Relaxed structures: Mg2TiGeO6

One point defect at a time was put into Mg2TiGeO6: Mg vacancy (site 1 of 2); Ti-on-Ge antisite; Ti interstitial. The perfect cell has 40 atoms. Its lattice was held, and the atoms relaxed.

A neutral Mg vacancy (site 1 of 2) in Mg2TiGeO6 (R3), 40-atom cell, spin-polarized, relaxed in LDA (VASP):
{"group": "R3", "cell": {"a": 9.946, "c": 13.609}, "sites": [["Ge", "3a", 0, 0, 0.1477], ["Ge", "9b", 0.0047, 0.4988, 0.1503], ["Mg", "3a", 0, 0, 0.3573], ["Mg", "9b", 0.0021, 0.5003, 0.6455], ["Mg", "9b", 0.0093, 0.505, 0.3569], ["O", "9b", 0.0058, 0.1516, 0.2441], ["O", "9b", 0.0068, 0.6522, 0.2468], ["O", "9b", 0.0134, 0.1993, 0.5776], ["O", "9b", 0.0184, 0.8447, 0.0865], ["O", "9b", 0.0204, 0.3455, 0.0845], ["O", "9b", 0.1552, 0.6743, 0.088], ["O", "9b", 0.168, 0.1512, 0.7572], ["O", "9b", 0.1749, 0.49, 0.5766], ["Ti", "3a", 0, 0, 0.8431], ["Ti", "9b", 0.0007, 0.5023, 0.855]]}

A neutral Ti-on-Ge antisite in Mg2TiGeO6 (R3), 40-atom cell, relaxed in LDA (VASP):
{"group": "R3", "cell": {"a": 9.946, "c": 13.609}, "sites": [["Ge", "9b", 0.0006, 0.5004, 0.1485], ["Mg", "3a", 0, 0, 0.3591], ["Mg", "3a", 0, 0, 0.6449], ["Mg", "9b", 0.002, 0.5012, 0.357], ["Mg", "9b", 0.1675, 0.3355, 0.9788], ["O", "9b", 0.006, 0.6529, 0.2436], ["O", "9b", 0.0116, 0.1572, 0.2478], ["O", "9b", 0.0148, 0.1877, 0.5779], ["O", "9b", 0.0197, 0.3452, 0.0874], ["O", "9b", 0.0225, 0.8455, 0.0854], ["O", "9b", 0.1538, 0.6726, 0.0866], ["O", "9b", 0.1599, 0.1452, 0.7529], ["O", "9b", 0.1739, 0.4863, 0.5784], ["Ti", "3a", 0, 0, 0.1463], ["Ti", "3a", 0, 0, 0.8538], ["Ti", "9b", 0.0003, 0.4994, 0.8543]]}

A neutral Ti interstitial in Mg2TiGeO6 (R3), 40-atom cell, spin-polarized, relaxed in LDA (VASP):
{"group": "R3", "cell": {"a": 9.946, "c": 13.609}, "sites": [["Ge", "3a", 0, 0, 0.1795], ["Ge", "9b", 0.0015, 0.4998, 0.1499], ["Mg", "3a", 0, 0, 0.3704], ["Mg", "3a", 0, 0, 0.6369], ["Mg", "9b", 0.0095, 0.5053, 0.3552], ["Mg", "9b", 0.1696, 0.8275, 0.9771], ["O", "9b", 0.0015, 0.6491, 0.2408], ["O", "9b", 0.0153, 0.3421, 0.089], ["O", "9b", 0.0164, 0.1887, 0.5771], ["O", "9b", 0.0181, 0.1615, 0.2544], ["O", "9b", 0.0232, 0.8341, 0.0787], ["O", "9b", 0.1556, 0.6705, 0.0875], ["O", "9b", 0.1656, 0.1438, 0.7477], ["O", "9b", 0.1741, 0.0166, 0.9172], ["Ti", "3a", 0, 0, 0.0106], ["Ti", "3a", 0, 0, 0.8345], ["Ti", "9b", 0.1664, 0.829, 0.1821]]}
